NdBiSbO4Br (I4/mmm)

This crystal was modelled from NdBi2O4I (P4/mmm) by replacing 50% of the Bi by Sb in an ordered pattern, then replacing I by Br.

Method
VASP relaxed the cell in PBEsol, with PBE PAW potentials (O, Br, Sb, Nd, Bi_d), a 520 eV cutoff, Gaussian smearing of 0.1 eV. A copy was also relaxed with the machine-learned potential MACE-MPA-0.

Computing times, on virtual CPUs of a shared Intel Xeon server
Method | k-points | One run
PBEsol (VASP) | 5×5×5 | 5.6 min on 16 CPUs
v2-sregTM (VASP) | 5×5×5 | 25 min on 8 CPUs
HSE06 (VASP) | 3×3×3 | 31 min on 16 CPUs
MACE-MPA-0 | n/a | under 1 s on 1 CPU
One run is the wall time to compute the 16-atom cell from scratch, at fixed geometry with those k-points, plus any analysis of its bands, orbitals and charges, which differs between methods.

PBEsol often misses the gap of magnetic compounds like this one. The formation energy's elemental references include the Br2 molecule. PBEsol: Without U the 4f levels lie too near the Fermi level. The density of states is a broadened average over interpolated bands, and can be 20% or more from the value at the Fermi level itself. The spins were started parallel, and another order may lie lower.

Properties
Property | PBEsol | MACE-MPA-0
Formation energy (eV/atom) | −2.059 | −2.114
Spin moment per atom (μB) | 0.37 | n/a
Volume per atom (Å³) | 16.83 | 17.78
Bulk modulus (GPa) | n/a | 76
Density of states within 0.4 eV of E_F (states/eV per atom) | 0.61 | n/a

It has no band gap in PBEsol, and the states at the Fermi level are mainly Nd f.

Stability
At 0 K, MACE-MPA-0 finds no imaginary vibration in a supercell of 64 atoms.

Structure
data_NdBiSbO4Br
_symmetry_space_group_name_H-M 'I4/mmm'
_symmetry_Int_Tables_number 139
_cell_length_a 5.47
_cell_length_b 5.47
_cell_length_c 17.997
_cell_angle_alpha 90
_cell_angle_beta 90
_cell_angle_gamma 90
loop_
_atom_site_label
_atom_site_fract_x
_atom_site_fract_y
_atom_site_fract_z
O1 0.2449 0.2449 0.0803
Br1 0 0.5 0.25
Nd1 0 0.5 0
Sb1 0 0 0.1345
Bi1 0 0 0.3557